Trigonal Nb4S3Se3Te2 from first principles

Nb4S3Se3Te2 was built from Mo4S3Se3Te2 (P3m1; itself made from MoSe2 by substitution) by replacing Mo by Nb.

How was it computed?
The geometry is from PBE+D3(BJ) (GPAW, 550 eV cutoff) under symmetry constraints.

Computing times, on virtual CPUs of a shared server
Method | k-points | One run
PBE+D3(BJ) (GPAW) | 12×12×2 | 3.1 min on 8 CPUs
One run is the wall time to compute the 12-atom cell from scratch, at fixed geometry with those k-points, plus any analysis of its bands, orbitals and charges, which differs between methods.

The density of states is a broadened average over interpolated bands, and can be 20% or more from the value at the Fermi level itself. The orbitals' densities at the program's own Fermi level add up to more than the PBE+D3(BJ) density of states. Two such values in three are over 10% too low, and some by half. The formation energy's elemental references include the S8 molecule.

What does the calculation predict?
Formation energy (eV/atom): PBE+D3(BJ) gives −0.853
Volume per atom (Å³): PBE+D3(BJ) gives 21.18
Density of states within 0.4 eV of E_F (states/eV per atom): PBE+D3(BJ) gives 0.77

It has no band gap in PBE+D3(BJ), and the states at the Fermi level are mainly Nb d.

Where are the atoms?
The crystal is trigonal (P3m1). Its primitive cell in POSCAR format:
Nb4S3Se3Te2
1.0
-1.7085 2.9593 0
3.4171 0 0
0 0 -25.1304
S Se Nb Te
3 3 4 2
Direct
0.3333 0.6667 0.3113
0.6667 0.3333 0.2001
0.3333 0.6667 0.4323
0.6667 0.3333 0.5438
0.3333 0.6667 0.8072
0.6667 0.3333 0.073
0.3333 0.6667 0.6089
0.6667 0.3333 0.8728
0.3333 0.6667 0.1413
0.6667 0.3333 0.3714
0.6667 0.3333 0.6872
0.3333 0.6667 0.9508